Relaxed structures: MoNi3

Biaxial strain was applied to MoNi3 in the (010) plane. Positive strain is tensile. The atoms and the rest of the lattice relaxed, so that the only stress is the imposed one.

MoNi3 (Pmmn), relaxed in r2SCAN (our DFT code):
{"group": "Pmmn", "origin": 2, "cell": {"a": 4.198, "b": 4.977, "c": 4.419}, "sites": [["Mo", "2a", 0.25, 0.25, 0.1545], ["Ni", "2b", 0.25, 0.75, 0.1666], ["Ni", "4e", 0.25, 0.5015, 0.6596]]}

MoNi3 (Pmmn), relaxed in r2SCAN+rVV10 (our DFT code):
{"group": "Pmmn", "origin": 2, "cell": {"a": 4.185, "b": 4.963, "c": 4.407}, "sites": [["Mo", "2a", 0.25, 0.25, 0.1543], ["Ni", "2b", 0.25, 0.75, 0.1669], ["Ni", "4e", 0.25, 0.5015, 0.6593]]}

MoNi3 (Pmmn), relaxed in HSE06 (our DFT code):
{"group": "Pmmn", "origin": 2, "cell": {"a": 4.212, "b": 4.93, "c": 4.402}, "sites": [["Mo", "2a", 0.25, 0.25, 0.1544], ["Ni", "2b", 0.25, 0.75, 0.1647], ["Ni", "4e", 0.25, 0.5023, 0.6604]]}

MoNi3 (Pmmn), -2.4% biaxial strain in the (010) plane, relaxed in r2SCAN (our DFT code):
{"group": "Pmmn", "origin": 2, "cell": {"a": 4.097, "b": 5.088, "c": 4.313}, "sites": [["Mo", "2a", 0.25, 0.25, 0.158], ["Ni", "2b", 0.25, 0.75, 0.1703], ["Ni", "4e", 0.25, 0.502, 0.6622]]}

MoNi3 (Pmmn), -2.4% biaxial strain in the (010) plane, relaxed in PBEsol (VASP):
{"group": "Pmmn", "origin": 2, "cell": {"a": 4.078, "b": 5.077, "c": 4.299}, "sites": [["Mo", "2a", 0.25, 0.25, 0.1587], ["Ni", "2b", 0.25, 0.75, 0.1704], ["Ni", "4e", 0.25, 0.502, 0.6625]]}

MoNi3 (Pmmn), -2.4% biaxial strain in the (010) plane, relaxed in HSE06 (our DFT code):
{"group": "Pmmn", "origin": 2, "cell": {"a": 4.111, "b": 5.027, "c": 4.296}, "sites": [["Mo", "2a", 0.25, 0.25, 0.1581], ["Ni", "2b", 0.25, 0.75, 0.1681], ["Ni", "4e", 0.25, 0.5029, 0.6632]]}

MoNi3 (Pmmn), -1.2% biaxial strain in the (010) plane, relaxed in r2SCAN (our DFT code):
{"group": "Pmmn", "origin": 2, "cell": {"a": 4.148, "b": 5.026, "c": 4.366}, "sites": [["Mo", "2a", 0.25, 0.25, 0.1561], ["Ni", "2b", 0.25, 0.75, 0.1681], ["Ni", "4e", 0.25, 0.5017, 0.6606]]}

MoNi3 (Pmmn), -1.2% biaxial strain in the (010) plane, relaxed in PBEsol (VASP):
{"group": "Pmmn", "origin": 2, "cell": {"a": 4.128, "b": 5.013, "c": 4.352}, "sites": [["Mo", "2a", 0.25, 0.25, 0.1567], ["Ni", "2b", 0.25, 0.75, 0.1681], ["Ni", "4e", 0.25, 0.5016, 0.661]]}

MoNi3 (Pmmn), -1.2% biaxial strain in the (010) plane, relaxed in HSE06 (our DFT code):
{"group": "Pmmn", "origin": 2, "cell": {"a": 4.161, "b": 4.975, "c": 4.349}, "sites": [["Mo", "2a", 0.25, 0.25, 0.1562], ["Ni", "2b", 0.25, 0.75, 0.1662], ["Ni", "4e", 0.25, 0.5026, 0.6617]]}

MoNi3 (Pmmn), +1.2% biaxial strain in the (010) plane, relaxed in r2SCAN (our DFT code):
{"group": "Pmmn", "origin": 2, "cell": {"a": 4.248, "b": 4.935, "c": 4.472}, "sites": [["Mo", "2a", 0.25, 0.25, 0.153], ["Ni", "2b", 0.25, 0.75, 0.1654], ["Ni", "4e", 0.25, 0.5013, 0.6588]]}

MoNi3 (Pmmn), +1.2% biaxial strain in the (010) plane, relaxed in PBEsol (VASP):
{"group": "Pmmn", "origin": 2, "cell": {"a": 4.229, "b": 4.924, "c": 4.458}, "sites": [["Mo", "2a", 0.25, 0.25, 0.1538], ["Ni", "2b", 0.25, 0.75, 0.1651], ["Ni", "4e", 0.25, 0.5013, 0.6594]]}

MoNi3 (Pmmn), +1.2% biaxial strain in the (010) plane, relaxed in HSE06 (our DFT code):
{"group": "Pmmn", "origin": 2, "cell": {"a": 4.263, "b": 4.89, "c": 4.455}, "sites": [["Mo", "2a", 0.25, 0.25, 0.153], ["Ni", "2b", 0.25, 0.75, 0.1636], ["Ni", "4e", 0.25, 0.5019, 0.6596]]}

MoNi3 (Pmmn), +2.4% biaxial strain in the (010) plane, relaxed in r2SCAN (our DFT code):
{"group": "Pmmn", "origin": 2, "cell": {"a": 4.299, "b": 4.899, "c": 4.525}, "sites": [["Mo", "2a", 0.25, 0.25, 0.1517], ["Ni", "2b", 0.25, 0.75, 0.1643], ["Ni", "4e", 0.25, 0.5012, 0.6584]]}

MoNi3 (Pmmn), +2.4% biaxial strain in the (010) plane, relaxed in PBEsol (VASP):
{"group": "Pmmn", "origin": 2, "cell": {"a": 4.279, "b": 4.888, "c": 4.511}, "sites": [["Mo", "2a", 0.25, 0.25, 0.1525], ["Ni", "2b", 0.25, 0.75, 0.164], ["Ni", "4e", 0.25, 0.5011, 0.659]]}

MoNi3 (Pmmn), +2.4% biaxial strain in the (010) plane, relaxed in LDA (our DFT code):
{"group": "Pmmn", "origin": 2, "cell": {"a": 4.242, "b": 4.84, "c": 4.471}, "sites": [["Mo", "2a", 0.25, 0.25, 0.1527], ["Ni", "2b", 0.25, 0.75, 0.1646], ["Ni", "4e", 0.25, 0.5012, 0.6587]]}

MoNi3 (Pmmn), +2.4% biaxial strain in the (010) plane, relaxed in r2SCAN+rVV10 (our DFT code):
{"group": "Pmmn", "origin": 2, "cell": {"a": 4.285, "b": 4.884, "c": 4.513}, "sites": [["Mo", "2a", 0.25, 0.25, 0.1515], ["Ni", "2b", 0.25, 0.75, 0.1646], ["Ni", "4e", 0.25, 0.5012, 0.6579]]}

MoNi3 (Pmmn), +2.4% biaxial strain in the (010) plane, relaxed in HSE06 (our DFT code):
{"group": "Pmmn", "origin": 2, "cell": {"a": 4.313, "b": 4.852, "c": 4.507}, "sites": [["Mo", "2a", 0.25, 0.25, 0.1519], ["Ni", "2b", 0.25, 0.75, 0.163], ["Ni", "4e", 0.25, 0.5015, 0.6594]]}

MoNi3 (Pmmn), +2.4% biaxial strain in the (010) plane, other dimensions held, relaxed in r2SCAN (our DFT code):
{"group": "Pmmn", "origin": 2, "cell": {"a": 4.299, "b": 4.978, "c": 4.525}, "sites": [["Mo", "2a", 0.25, 0.25, 0.1524], ["Ni", "2b", 0.25, 0.75, 0.1639], ["Ni", "4e", 0.25, 0.5013, 0.6593]]}

MoNi3 (Pmmn), +2.4% biaxial strain in the (010) plane, other dimensions held, relaxed in PBEsol (VASP):
{"group": "Pmmn", "origin": 2, "cell": {"a": 4.279, "b": 4.965, "c": 4.511}, "sites": [["Mo", "2a", 0.25, 0.25, 0.1533], ["Ni", "2b", 0.25, 0.75, 0.1636], ["Ni", "4e", 0.25, 0.5012, 0.6599]]}

MoNi3 (Pmmn), +2.4% biaxial strain in the (010) plane, other dimensions held, relaxed in HSE06 (our DFT code):
{"group": "Pmmn", "origin": 2, "cell": {"a": 4.313, "b": 4.93, "c": 4.507}, "sites": [["Mo", "2a", 0.25, 0.25, 0.1522], ["Ni", "2b", 0.25, 0.75, 0.1623], ["Ni", "4e", 0.25, 0.5018, 0.6602]]}
